LiInS2 (P-3m1)

LiInS2 was built from LiYS2 (P-3m1) by replacing Y by In.

VASP relaxed the cell in HSE06, with PBE PAW potentials (Li_sv, S, In_d), a 520 eV cutoff, Gaussian smearing of 0.02 eV, 25% exact exchange screened at 0.2 1/Å, and energies, forces and stresses corrected to twice the k-points along each axis by r2SCAN's change. A copy was also relaxed with r2SCAN (VASP) and the machine-learned potential SevenNet-0.

Computing times, on virtual CPUs of a shared Intel Xeon server
Method | k-points | One run
HSE06 (VASP) | 6×6×4 | 4.5 min on 12 CPUs
r2SCAN (VASP) | 9×9×5 | 94 s on 1 CPU
TASK (VASP) | 9×9×5 | 7 min on 1 CPU
SCAN0 (VASP) | 5×5×3 | 6.2 min on 1 CPU
SevenNet-0 | n/a | under 1 s on 1 CPU
One run is the wall time to compute the 4-atom cell from scratch, at fixed geometry with those k-points, plus any analysis of its bands, orbitals and charges, which differs between methods. Semilocal runs correct the energies, forces and stresses of HSE06 (VASP) for a coarse k-mesh, and a single run's time leaves them out.

The formation energy's elemental references include the S8 molecule.

The crystal is trigonal (P-3m1). Its primitive cell in fractional coordinates:
a, b, c = 3.722, 3.722, 6.257 Å; α, β, γ = 90°, 90°, 120°
Li 0 0 0
S 0.3333 0.6667 0.2591
S 0.6667 0.3333 0.7409
In 0 0 0.5

At 0 K, PBEsol in the program VASP finds no imaginary vibration at the zone centre.

Property | HSE06 | r2SCAN | SevenNet-0
Band gap (eV) | 2.91 | 2.36 | n/a
Formation energy (eV/atom) | −0.974 | −1.090 | −0.859
Volume per atom (Å³) | 18.77 | 18.83 | 19.37
Bulk modulus (GPa) | n/a | n/a | 41
Harmonic-mean electron mass (m_e) | n/a | 0.422 | n/a
Shear modulus (GPa) | n/a | n/a | 15

In HSE06 the gap is indirect. SCAN0 typically makes a semiconductor's gap 0.7 eV too wide. The hybrid SCAN0 in the program VASP disagrees on the band gap, giving 3.86 eV.

A sample of this composition has been made, with a cell that fits Pna21 (quoted by Fossier et al., 2004).